Relaxed structures: WGe

The amount of P in WGe was varied, by putting it in place of one Ge atom in cells of 32, 16 and 8 atoms. In each cell the atoms and the lattice relaxed.

WGe (P213), relaxed in r2SCAN:
{"group": "P2_13", "cell": {"a": 4.971}, "sites": [["Ge", "4a", 0.0971, 0.0971, 0.0971], ["W", "4a", 0.1139, 0.6139, 0.8861]]}

P substituting for Ge in WGe (P213), 6.25% P, relaxed in r2SCAN:
{"group": "R3", "cell": {"a": 14.062, "c": 8.567}, "sites": [["Ge", "9b", 0.0173, 0.6342, 0.6343], ["Ge", "9b", 0.0186, 0.1325, 0.6349], ["Ge", "9b", 0.0319, 0.2194, 0.9677], ["Ge", "9b", 0.1658, 0.8324, 0.4298], ["Ge", "9b", 0.1835, 0.4656, 0.9687], ["P", "3a", 0, 0, 0.087], ["W", "3a", 0, 0, 0.3653], ["W", "9b", 0.0008, 0.5001, 0.3851], ["W", "9b", 0.0445, 0.8436, 0.2038], ["W", "9b", 0.0468, 0.3428, 0.2062], ["W", "9b", 0.1272, 0.1201, 0.8803], ["W", "9b", 0.1586, 0.7045, 0.2052]]}

P substituting for Ge in WGe (P213), 6.25% P, relaxed in PBE:
{"group": "R3", "cell": {"a": 14.156, "c": 8.621}, "sites": [["Ge", "9b", 0.0174, 0.6343, 0.6341], ["Ge", "9b", 0.0188, 0.1326, 0.6347], ["Ge", "9b", 0.0319, 0.2194, 0.9677], ["Ge", "9b", 0.1658, 0.8324, 0.43], ["Ge", "9b", 0.1836, 0.4657, 0.9684], ["P", "3a", 0, 0, 0.0879], ["W", "3a", 0, 0, 0.3662], ["W", "9b", 0.0008, 0.5001, 0.3859], ["W", "9b", 0.0446, 0.8438, 0.2033], ["W", "9b", 0.047, 0.343, 0.206], ["W", "9b", 0.127, 0.1197, 0.8803], ["W", "9b", 0.1586, 0.7046, 0.2049]]}

P substituting for Ge in WGe (P213), 12.5% P, relaxed in r2SCAN:
{"group": "R3", "cell": {"a": 7.03, "c": 17.049}, "sites": [["Ge", "3a", 0, 0, 0.5477], ["Ge", "9b", 0.0323, 0.2626, 0.8186], ["Ge", "9b", 0.0399, 0.2678, 0.3167], ["P", "3a", 0, 0, 0.0435], ["W", "3a", 0, 0, 0.1832], ["W", "3a", 0, 0, 0.6927], ["W", "9b", 0.0907, 0.6891, 0.1024], ["W", "9b", 0.0938, 0.6828, 0.6065]]}

P substituting for Ge in WGe (P213), 12.5% P, relaxed in PBE:
{"group": "R3", "cell": {"a": 7.077, "c": 17.15}, "sites": [["Ge", "3a", 0, 0, 0.5478], ["Ge", "9b", 0.0326, 0.2632, 0.8184], ["Ge", "9b", 0.0403, 0.2681, 0.3166], ["P", "3a", 0, 0, 0.0439], ["W", "3a", 0, 0, 0.1838], ["W", "3a", 0, 0, 0.6933], ["W", "9b", 0.0908, 0.6893, 0.1022], ["W", "9b", 0.0947, 0.6829, 0.6065]]}

P substituting for Ge in WGe (P213), 25% P, relaxed in r2SCAN:
{"group": "R3", "cell": {"a": 7.033, "c": 8.427}, "sites": [["Ge", "9b", 0.1069, 0.7037, 0.3016], ["P", "3a", 0, 0, 0.0878], ["W", "3a", 0, 0, 0.37], ["W", "9b", 0.0205, 0.2594, 0.8791]]}

P substituting for Ge in WGe (P213), 25% P, relaxed in PBE:
{"group": "R3", "cell": {"a": 7.08, "c": 8.47}, "sites": [["Ge", "9b", 0.1067, 0.7042, 0.3011], ["P", "3a", 0, 0, 0.0886], ["W", "3a", 0, 0, 0.3711], ["W", "9b", 0.0207, 0.2589, 0.879]]}
